Relaxed structures: BaAuO2

In BaAuO2, one O atom in 16 was replaced by N, F or S. All runs used one cell of 32 atoms, in which the atoms and the lattice relaxed.

BaAuO2 (P63/mmc), relaxed in PBEsol (our DFT code):
{"group": "P6_3/mmc", "cell": {"a": 4.181, "c": 11.931}, "sites": [["Au", "2c", "1/3", "2/3", 0.25], ["Ba", "2a", 0, 0, 0], ["O", "4f", "1/3", "2/3", 0.0904]]}

BaAuO2 (P63/mmc), relaxed in TM (VASP):
{"group": "P6_3/mmc", "cell": {"a": 4.211, "c": 11.973}, "sites": [["Au", "2d", "1/3", "2/3", 0.75], ["Ba", "2a", 0, 0, 0], ["O", "4f", "1/3", "2/3", 0.5895]]}

BaAuO2 (P63/mmc), relaxed in r2SCAN+D3(BJ) (our DFT code):
{"group": "P6_3/mmc", "cell": {"a": 4.197, "c": 12.032}, "sites": [["Au", "2d", "1/3", "2/3", 0.75], ["Ba", "2a", 0, 0, 0], ["O", "4f", "1/3", "2/3", 0.5914]]}

N substituting for O in BaAuO2 (P63/mmc), 1 in 16, relaxed in r2SCAN (our DFT code):
{"group": "P3m1", "cell": {"a": 8.462, "c": 12.037}, "sites": [["Au", "1a", 0, 0, 0.2478], ["Au", "1c", "2/3", "1/3", 0.7478], ["Au", "3d", 0.1666, 0.3331, 0.7513], ["Au", "3d", 0.5017, 0.0035, 0.25], ["Ba", "1b", "1/3", "2/3", 0.0042], ["Ba", "1b", "1/3", "2/3", 0.4995], ["Ba", "3d", 0.3366, 0.1683, 0.504], ["Ba", "3d", 0.3413, 0.1707, 0.9936], ["N", "1a", 0, 0, 0.0972], ["O", "1a", 0, 0, 0.4036], ["O", "1c", "2/3", "1/3", 0.5881], ["O", "1c", "2/3", "1/3", 0.9079], ["O", "3d", 0.1666, 0.3331, 0.5921], ["O", "3d", 0.1671, 0.3343, 0.9106], ["O", "3d", 0.5006, 0.0012, 0.4089], ["O", "3d", 0.5023, 0.0045, 0.0909]]}

N substituting for O in BaAuO2 (P63/mmc), 1 in 16, relaxed in PBEsol (our DFT code):
{"group": "P3m1", "cell": {"a": 8.375, "c": 11.921}, "sites": [["Au", "1a", 0, 0, 0.2464], ["Au", "1c", "2/3", "1/3", 0.7482], ["Au", "3d", 0.1663, 0.3327, 0.7513], ["Au", "3d", 0.5015, 0.003, 0.2501], ["Ba", "1b", "1/3", "2/3", 0.0037], ["Ba", "1b", "1/3", "2/3", 0.5], ["Ba", "3d", 0.336, 0.168, 0.5032], ["Ba", "3d", 0.3401, 0.17, 0.995], ["N", "1a", 0, 0, 0.094], ["O", "1a", 0, 0, 0.4038], ["O", "1c", "2/3", "1/3", 0.5877], ["O", "1c", "2/3", "1/3", 0.909], ["O", "3d", 0.1664, 0.3327, 0.5911], ["O", "3d", 0.1671, 0.3341, 0.9115], ["O", "3d", 0.5004, 0.0009, 0.4101], ["O", "3d", 0.5018, 0.0037, 0.0901]]}

N substituting for O in BaAuO2 (P63/mmc), 1 in 16, relaxed in TM (VASP):
{"group": "P3m1", "cell": {"a": 8.436, "c": 11.963}, "sites": [["Au", "1a", 0, 0, 0.2461], ["Au", "1c", "2/3", "1/3", 0.7467], ["Au", "3d", 0.1668, 0.3336, 0.7518], ["Au", "3d", 0.5022, 0.0044, 0.2504], ["Ba", "1b", "1/3", "2/3", 0.0068], ["Ba", "1b", "1/3", "2/3", 0.4999], ["Ba", "3d", 0.3356, 0.1678, 0.5037], ["Ba", "3d", 0.3408, 0.1704, 0.9929], ["N", "1a", 0, 0, 0.0937], ["O", "1a", 0, 0, 0.4039], ["O", "1c", "2/3", "1/3", 0.5852], ["O", "1c", "2/3", "1/3", 0.9085], ["O", "3d", 0.1665, 0.333, 0.5906], ["O", "3d", 0.168, 0.336, 0.9131], ["O", "3d", 0.5005, 0.001, 0.4112], ["O", "3d", 0.5031, 0.0061, 0.0894]]}

N substituting for O in BaAuO2 (P63/mmc), 1 in 16, relaxed in r2SCAN+D3(BJ) (our DFT code):
{"group": "P3m1", "cell": {"a": 8.406, "c": 12.029}, "sites": [["Au", "1a", 0, 0, 0.2474], ["Au", "1c", "2/3", "1/3", 0.7477], ["Au", "3d", 0.1669, 0.3337, 0.7513], ["Au", "3d", 0.502, 0.004, 0.2501], ["Ba", "1b", "1/3", "2/3", 0.0049], ["Ba", "1b", "1/3", "2/3", 0.4992], ["Ba", "3d", 0.3361, 0.1681, 0.5039], ["Ba", "3d", 0.3407, 0.1703, 0.9936], ["N", "1a", 0, 0, 0.0969], ["O", "1a", 0, 0, 0.4032], ["O", "1c", "2/3", "1/3", 0.5882], ["O", "1c", "2/3", "1/3", 0.9076], ["O", "3d", 0.1667, 0.3335, 0.5921], ["O", "3d", 0.1674, 0.3348, 0.9106], ["O", "3d", 0.5008, 0.0015, 0.4089], ["O", "3d", 0.5025, 0.005, 0.0911]]}

N substituting for O in BaAuO2 (P63/mmc), 1 in 16, relaxed in HSE06 (our DFT code) (doubtful: the cells may be in different spin or electronic states, so their differences needn't come from the stated change):
{"group": "P3m1", "cell": {"a": 8.451, "c": 12.126}, "sites": [["Au", "1a", 0, 0, 0.2465], ["Au", "1c", "2/3", "1/3", 0.7461], ["Au", "3d", 0.0004, 0.5002, 0.2503], ["Au", "3d", 0.1671, 0.3342, 0.7522], ["Ba", "1b", "1/3", "2/3", 0.0017], ["Ba", "1b", "1/3", "2/3", 0.5025], ["Ba", "3d", 0.339, 0.1695, 0.5086], ["Ba", "3d", 0.3456, 0.1728, 0.9881], ["N", "1a", 0, 0, 0.0995], ["O", "1a", 0, 0, 0.3982], ["O", "1c", "2/3", "1/3", 0.5856], ["O", "1c", "2/3", "1/3", 0.9069], ["O", "3d", 0.0052, 0.5026, 0.4068], ["O", "3d", 0.1686, 0.3371, 0.5943], ["O", "3d", 0.1687, 0.3374, 0.9104], ["O", "3d", 0.5001, 0.0002, 0.0936]]}

F substituting for O in BaAuO2 (P63/mmc), 1 in 16, relaxed in r2SCAN (our DFT code):
{"group": "P3m1", "cell": {"a": 8.468, "c": 12.033}, "sites": [["Au", "1a", 0, 0, 0.2565], ["Au", "1c", "2/3", "1/3", 0.7474], ["Au", "3d", 0.1673, 0.3347, 0.7519], ["Au", "3d", 0.5008, 0.0016, 0.2491], ["Ba", "1b", "1/3", "2/3", 0.0021], ["Ba", "1b", "1/3", "2/3", 0.4992], ["Ba", "3d", 0.3317, 0.1659, 0.5004], ["Ba", "3d", 0.3399, 0.17, 0.9955], ["F", "1a", 0, 0, 0.0855], ["O", "1a", 0, 0, 0.4156], ["O", "1c", "2/3", "1/3", 0.5887], ["O", "1c", "2/3", "1/3", 0.9072], ["O", "3d", 0.0002, 0.5001, 0.4078], ["O", "3d", 0.1658, 0.3316, 0.9113], ["O", "3d", 0.1682, 0.3364, 0.5932], ["O", "3d", 0.5017, 0.0034, 0.09]]}

F substituting for O in BaAuO2 (P63/mmc), 1 in 16, relaxed in PBEsol (our DFT code):
{"group": "P3m1", "cell": {"a": 8.382, "c": 11.927}, "sites": [["Au", "1a", 0, 0, 0.2573], ["Au", "1c", "2/3", "1/3", 0.7475], ["Au", "3d", 0.1674, 0.3348, 0.7517], ["Au", "3d", 0.501, 0.0019, 0.249], ["Ba", "1b", "1/3", "2/3", 0.0022], ["Ba", "1b", "1/3", "2/3", 0.4987], ["Ba", "3d", 0.3321, 0.166, 0.5009], ["Ba", "3d", 0.3403, 0.1702, 0.9949], ["F", "1a", 0, 0, 0.0863], ["O", "1a", 0, 0, 0.417], ["O", "1c", "2/3", "1/3", 0.5879], ["O", "1c", "2/3", "1/3", 0.9082], ["O", "3d", 0.1659, 0.3318, 0.912], ["O", "3d", 0.1683, 0.3366, 0.592], ["O", "3d", 0.5001, 0.0002, 0.4087], ["O", "3d", 0.5018, 0.0037, 0.089]]}

F substituting for O in BaAuO2 (P63/mmc), 1 in 16, relaxed in TM (VASP):
{"group": "P3m1", "cell": {"a": 8.44, "c": 11.96}, "sites": [["Au", "1a", 0, 0, 0.2555], ["Au", "1c", "2/3", "1/3", 0.747], ["Au", "3d", 0.1678, 0.3357, 0.7521], ["Au", "3d", 0.5013, 0.0025, 0.2494], ["Ba", "1b", "1/3", "2/3", 0.0037], ["Ba", "1b", "1/3", "2/3", 0.4984], ["Ba", "3d", 0.3318, 0.1659, 0.5007], ["Ba", "3d", 0.3397, 0.1698, 0.9952], ["F", "1a", 0, 0, 0.0826], ["O", "1a", 0, 0, 0.4165], ["O", "1c", "2/3", "1/3", 0.5864], ["O", "1c", "2/3", "1/3", 0.9085], ["O", "3d", 0.1664, 0.3329, 0.9132], ["O", "3d", 0.1683, 0.3367, 0.5914], ["O", "3d", 0.5002, 0.0005, 0.41], ["O", "3d", 0.5022, 0.0044, 0.0884]]}

F substituting for O in BaAuO2 (P63/mmc), 1 in 16, relaxed in r2SCAN+D3(BJ) (our DFT code):
{"group": "P3m1", "cell": {"a": 8.413, "c": 12.023}, "sites": [["Au", "1a", 0, 0, 0.2561], ["Au", "1c", "2/3", "1/3", 0.7474], ["Au", "3d", 0.1674, 0.3347, 0.7519], ["Au", "3d", 0.5009, 0.0018, 0.2492], ["Ba", "1b", "1/3", "2/3", 0.0024], ["Ba", "1b", "1/3", "2/3", 0.4991], ["Ba", "3d", 0.3317, 0.1659, 0.5005], ["Ba", "3d", 0.3398, 0.1699, 0.9955], ["F", "1a", 0, 0, 0.0853], ["O", "1a", 0, 0, 0.4151], ["O", "1c", "2/3", "1/3", 0.5887], ["O", "1c", "2/3", "1/3", 0.9071], ["O", "3d", 0, 0.5, 0.4079], ["O", "3d", 0.1659, 0.3319, 0.9112], ["O", "3d", 0.1682, 0.3364, 0.5932], ["O", "3d", 0.5018, 0.0036, 0.0901]]}

F substituting for O in BaAuO2 (P63/mmc), 1 in 16, relaxed in HSE06 (our DFT code) (doubtful: the cells may be in different spin or electronic states, so their differences needn't come from the stated change):
{"group": "P3m1", "cell": {"a": 8.461, "c": 12.119}, "sites": [["Au", "1a", 0, 0, 0.2596], ["Au", "1c", "2/3", "1/3", 0.7481], ["Au", "3d", 0.1654, 0.3308, 0.7518], ["Au", "3d", 0.5001, 0.0002, 0.2484], ["Ba", "1b", "1/3", "2/3", 0.0002], ["Ba", "1b", "1/3", "2/3", 0.5], ["Ba", "3d", 0.3321, 0.166, 0.5017], ["Ba", "3d", 0.3414, 0.1707, 0.9933], ["F", "1a", 0, 0, 0.0892], ["O", "1a", 0, 0, 0.4182], ["O", "1c", "2/3", "1/3", 0.5903], ["O", "1c", "2/3", "1/3", 0.9073], ["O", "3d", 0.1656, 0.3311, 0.9094], ["O", "3d", 0.169, 0.3379, 0.5949], ["O", "3d", 0.5, 0, 0.4047], ["O", "3d", 0.5014, 0.0029, 0.0916]]}

S substituting for O in BaAuO2 (P63/mmc), 1 in 16, relaxed in r2SCAN (our DFT code):
{"group": "P3m1", "cell": {"a": 8.518, "c": 12.193}, "sites": [["Au", "1a", 0, 0, 0.295], ["Au", "1c", "2/3", "1/3", 0.7428], ["Au", "3d", 0.1742, 0.3483, 0.7482], ["Au", "3d", 0.5061, 0.0122, 0.2452], ["Ba", "1b", "1/3", "2/3", 0.0112], ["Ba", "1b", "1/3", "2/3", 0.4824], ["Ba", "3d", 0.3386, 0.1693, 0.5088], ["Ba", "3d", 0.3477, 0.1739, 0.9811], ["O", "1a", 0, 0, 0.4527], ["O", "1c", "2/3", "1/3", 0.5858], ["O", "1c", "2/3", "1/3", 0.9006], ["O", "3d", 0.1711, 0.3423, 0.9056], ["O", "3d", 0.1765, 0.3529, 0.5915], ["O", "3d", 0.5045, 0.0091, 0.402], ["O", "3d", 0.5064, 0.0128, 0.0882], ["S", "1a", 0, 0, 0.1174]]}

S substituting for O in BaAuO2 (P63/mmc), 1 in 16, relaxed in PBEsol (our DFT code):
{"group": "P3m1", "cell": {"a": 8.433, "c": 12.075}, "sites": [["Au", "1a", 0, 0, 0.293], ["Au", "1c", "2/3", "1/3", 0.7424], ["Au", "3d", 0.1735, 0.3471, 0.7486], ["Au", "3d", 0.5057, 0.0113, 0.2456], ["Ba", "1b", "1/3", "2/3", 0.0103], ["Ba", "1b", "1/3", "2/3", 0.4845], ["Ba", "3d", 0.3381, 0.1691, 0.5084], ["Ba", "3d", 0.3478, 0.1739, 0.9815], ["O", "1a", 0, 0, 0.4517], ["O", "1c", "2/3", "1/3", 0.5845], ["O", "1c", "2/3", "1/3", 0.901], ["O", "3d", 0.1705, 0.3411, 0.907], ["O", "3d", 0.1755, 0.351, 0.5908], ["O", "3d", 0.5039, 0.0077, 0.4033], ["O", "3d", 0.506, 0.012, 0.0876], ["S", "1a", 0, 0, 0.1145]]}

S substituting for O in BaAuO2 (P63/mmc), 1 in 16, relaxed in TM (VASP):
{"group": "P3m1", "cell": {"a": 8.467, "c": 12.14}, "sites": [["Au", "1a", 0, 0, 0.298], ["Au", "1c", "2/3", "1/3", 0.7437], ["Au", "3d", 0.1767, 0.3535, 0.7475], ["Au", "3d", 0.5086, 0.0172, 0.2448], ["Ba", "1b", "1/3", "2/3", 0.016], ["Ba", "1b", "1/3", "2/3", 0.4751], ["Ba", "3d", 0.3386, 0.1693, 0.5113], ["Ba", "3d", 0.3455, 0.1727, 0.9786], ["O", "1a", 0, 0, 0.4575], ["O", "1c", "2/3", "1/3", 0.5853], ["O", "1c", "2/3", "1/3", 0.9028], ["O", "3d", 0.1732, 0.3464, 0.9066], ["O", "3d", 0.179, 0.358, 0.589], ["O", "3d", 0.507, 0.0141, 0.4031], ["O", "3d", 0.5081, 0.0163, 0.0863], ["S", "1a", 0, 0, 0.1195]]}

S substituting for O in BaAuO2 (P63/mmc), 1 in 16, relaxed in r2SCAN+D3(BJ) (our DFT code):
{"group": "P3m1", "cell": {"a": 8.453, "c": 12.19}, "sites": [["Au", "1a", 0, 0, 0.2953], ["Au", "1c", "2/3", "1/3", 0.7431], ["Au", "3d", 0.1753, 0.3505, 0.7481], ["Au", "3d", 0.5071, 0.0143, 0.2452], ["Ba", "1b", "1/3", "2/3", 0.013], ["Ba", "1b", "1/3", "2/3", 0.4802], ["Ba", "3d", 0.3384, 0.1692, 0.51], ["Ba", "3d", 0.3467, 0.1733, 0.98], ["O", "1a", 0, 0, 0.4529], ["O", "1c", "2/3", "1/3", 0.5864], ["O", "1c", "2/3", "1/3", 0.9007], ["O", "3d", 0.172, 0.3441, 0.9054], ["O", "3d", 0.1774, 0.3547, 0.5913], ["O", "3d", 0.5055, 0.0109, 0.4017], ["O", "3d", 0.5071, 0.0142, 0.0884], ["S", "1a", 0, 0, 0.118]]}

S substituting for O in BaAuO2 (P63/mmc), 1 in 16, relaxed in HSE06 (our DFT code) (doubtful: the cells may be in different spin or electronic states, so their differences needn't come from the stated change):
{"group": "P3m1", "cell": {"a": 8.538, "c": 12.255}, "sites": [["Au", "1a", 0, 0, 0.2936], ["Au", "1c", "2/3", "1/3", 0.7433], ["Au", "3d", 0.1684, 0.3367, 0.7484], ["Au", "3d", 0.503, 0.006, 0.2454], ["Ba", "1b", "1/3", "2/3", 0.0048], ["Ba", "1b", "1/3", "2/3", 0.4902], ["Ba", "3d", 0.3406, 0.1703, 0.5089], ["Ba", "3d", 0.3501, 0.175, 0.9803], ["O", "1a", 0, 0, 0.4504], ["O", "1c", "2/3", "1/3", 0.586], ["O", "1c", "2/3", "1/3", 0.9016], ["O", "3d", 0.1692, 0.3384, 0.9044], ["O", "3d", 0.1737, 0.3475, 0.5931], ["O", "3d", 0.5023, 0.0045, 0.3999], ["O", "3d", 0.5041, 0.0082, 0.0907], ["S", "1a", 0, 0, 0.1166]]}
